Computed properties of PtNi3Si2 (P-6m2)

PtNi3Si2 was modelled from CoNi3Si2 (P-6m2; itself made from Ni2Si by substitution) by replacing Co by V, then replacing V by Pt.

r2SCAN: meta-GGA DFT (VASP), gave the structure
PBEsol: plane-wave DFT (VASP), relaxed for itself
MACE-MPA-0: machine-learned potential, relaxed for itself

Computing times, on virtual CPUs of a shared Intel Xeon server
Method | k-points | One run
r2SCAN (VASP) | 10×10×7 | not given
r2SCAN (GPAW) | 10×10×7 | 1.8 min on 6 CPUs
PBEsol (VASP) | 10×10×7 | not given
SCAN (VASP) | 10×10×7 | not given
MS0 (VASP) | 10×10×7 | not given
RPA@PBEsol (VASP) | n/a | not given
MACE-MPA-0 | n/a | under 1 s on 1 CPU
PBEsol+DMFT (w2dynamics) | 18×18×12 | not given
One run is the wall time to compute the 6-atom cell from scratch, at fixed geometry with those k-points, plus any analysis of its bands, orbitals and charges, which differs between methods. The RPA's time for a cell covers about twenty starts of its program, on the primitive cell and several k-meshes, which count as one run. DMFT's k-points and times are for primitive cells, which can have fewer atoms, and one run covers its bands and all the iterations of its loop.

A machine-learned potential finds that this structure, once disturbed, distorts and gains at least 87 meV per atom. The properties listed below are for a state with no moment on Ni. The density of states is a broadened average over interpolated bands, and can be 20% or more from the value at the Fermi level itself.

Formation energy (eV/atom): r2SCAN gives −0.434, PBEsol gives −0.520, MACE-MPA-0 gives −0.438
Volume per atom (Å³): r2SCAN gives 11.89, PBEsol gives 11.80, MACE-MPA-0 gives 12.16
Density of states at E_F (states/eV per atom): r2SCAN gives 0.54, PBEsol gives 0.56

It has no band gap in r2SCAN, and the states at the Fermi level are mainly Ni d. Dynamical mean-field theory (PBEsol+DMFT in w2dynamics; U = 8.5 eV and J = 0.93 eV on Ni d) describes the paramagnet at 600 K. Such results depend on U and J. The paramagnet is a Fermi liquid. It has a mass enhancement of 1.3 and no large unscreened d moment.

At 0 K, MACE-MPA-0 finds it unstable against strain. The RPA's numerical error is about 5 meV per atom in a crystal with a clear gap and 15 in one without (40 in a magnetic metal), or at times three times that, so it doesn't resolve smaller differences. Its formation energies count from magnetic elements whose own energies can be 0.1 to 0.2 eV per atom off. In RPA@PBEsol (VASP), at the r2SCAN geometry and so with some strain energy, this crystal's formation energy from the elements is −0.388 eV/atom.

The crystal is hexagonal (P-6m2). Its primitive cell in extended XYZ format, in Å:
6
Lattice="3.9988 0 0 -1.9994 3.4631 0 0 0 5.1518" pbc="T T T"
Si 1.999 1.154 0
Si 0 2.309 2.576
Pt 1.999 1.154 2.576
Ni 0 2.309 0
Ni 0 0 1.219
Ni 0 0 3.933